Computed properties of Pb3ZrHf2O9 (Cm)

This crystal was modelled from Pb3ZrTi2O9 (Cm; itself made from PbTiO3 by substitution) by replacing Ti by Hf.

How was it computed?
PBEsol: plane-wave DFT, gave the structure
HSEsol: hybrid DFT, at the PBEsol geometry
r2SCAN: meta-GGA DFT, at the PBEsol geometry

Computing times, on virtual CPUs of a shared Intel Xeon (Granite Rapids) server
Method | k-points | One run
PBEsol | 7×7×5 | 4.8 min on 2 CPUs
r2SCAN | 7×7×5 | 3.3 min on 2 CPUs
HSEsol | 4×4×3 | 3.6 min on 4 CPUs
One run is the wall time to compute the 15-atom cell from scratch, at fixed geometry with those k-points, plus any analysis of its bands, orbitals and charges, which differs between methods.

The HSEsol k-mesh misses a band edge, which was reached by a step of 0.32 eV along the PBEsol bands. Spin-orbit coupling is left out of the properties listed below, though the crystal holds Pb.

Where are the atoms?
The crystal is monoclinic (Cm). Its primitive cell in extended XYZ format, in Å:
15
Lattice="-5.1245 -2.9221 -0.2637 -5.1245 2.9221 -0.2637 0.2991 0 -7.1642" pbc="T T T"
O -7.726 1.394 -0.508
O -4.201 -1.388 -2.719
O -1.592 0 -2.696
O -4.201 1.388 -2.719
O -5.813 1.537 -5.183
O -8.338 0 -5.436
O -5.813 -1.537 -5.183
O -7.726 -1.394 -0.508
O -5.107 0 -0.493
Hf -3.175 0 -1.438
Hf -9.909 0 -4.164
Zr -6.385 0 -6.379
Pb -9.412 0 -7.613
Pb -6.205 0 -2.662
Pb -2.688 0 -4.875

What does the calculation predict?
Band gap (eV): PBEsol gives 2.98, HSEsol gives 4.04, r2SCAN gives 3.53
Formation energy (eV/atom): PBEsol gives −2.557
Volume per atom (Å³): PBEsol gives 14.33
Highest TO phonon at Γ (cm⁻¹): PBEsol gives 780

In PBEsol the gap is direct; the valence edge is mainly O p and Pb s; the conduction edge is mainly Pb p. The machine-learned potential MACE-MPA-0 has no result, as it relaxes the parent to another structure.

What is known of its stability?
At 0 K, PBEsol finds no imaginary vibration at the zone centre.